Trigonal Cd3Mg5S4Se4 from first principles

This crystal was derived from Cd3Zn5S4Se4 (P3m1; itself made from ZnS by substitution) by replacing Zn by Mg.

We optimised the atoms and lattice with plane-wave r2SCAN in our DFT code, keeping the symmetry. We then ran the hybrid HSE06 (VASP) on the result. For comparison we relaxed it with PBEsol (our DFT code).

Computing times, on virtual CPUs of a shared Intel Xeon server
Method | k-points | One run
r2SCAN (our DFT code) | 8×8×1 | 2.8 min on 1 CPU
r2SCAN (VASP) | 8×8×1 | not given
PBEsol (our DFT code) | 8×8×1 | 99 s on 1 CPU
GLLB-SC (GPAW) | 8×8×1 | not given
HSE06 (VASP) | 4×4×1 | not given
r2SCAN0 (our DFT code) | 4×4×1 | 3 min on 2 CPUs
One run is the wall time to compute the 16-atom cell from scratch, at fixed geometry with those k-points, plus any analysis of its bands, orbitals and charges, which differs between methods.

The formation energy's elemental references include the S8 molecule.

The crystal is trigonal, P3m1 (No. 156), with a = 4.159 Å, c = 27.147 Å. Its sites are S 1c (2/3, 1/3, 0.9745), 1b (1/3, 2/3, 0.2269), 1c (2/3, 1/3, 0.3429), 1c (2/3, 1/3, 0.7137); Mg 1a (0, 0, 0.0000), 1c (2/3, 1/3, 0.2528), 1b (1/3, 2/3, 0.3686), 1a (0, 0, 0.4962), 1c (2/3, 1/3, 0.6235); Se 1a (0, 0, 0.5911), 1b (1/3, 2/3, 0.8427), 1b (1/3, 2/3, 0.4636), 1a (0, 0, 0.0949); Cd 1b (1/3, 2/3, 0.7450), 1b (1/3, 2/3, 0.1331), 1c (2/3, 1/3, 0.8807).

At 0 K, the machine-learned potential MACE-MPA-0 finds no imaginary vibration in a supercell of 64 atoms.

Property | r2SCAN | HSE06 | PBEsol
Band gap (eV) | 1.89 | 2.36 | 1.32
Formation energy (eV/atom) | −1.267 | n/a | −1.044
Volume per atom (Å³) | 25.41 | n/a | 25.06
Harmonic-mean electron mass (m_e) | 0.235 | n/a | 0.178

In r2SCAN the gap is direct; the valence edge is mainly Se p. r2SCAN0 typically makes a semiconductor's gap 0.7 eV too wide. The hybrid r2SCAN0 in our DFT code disagrees on the band gap, giving 3.30 eV.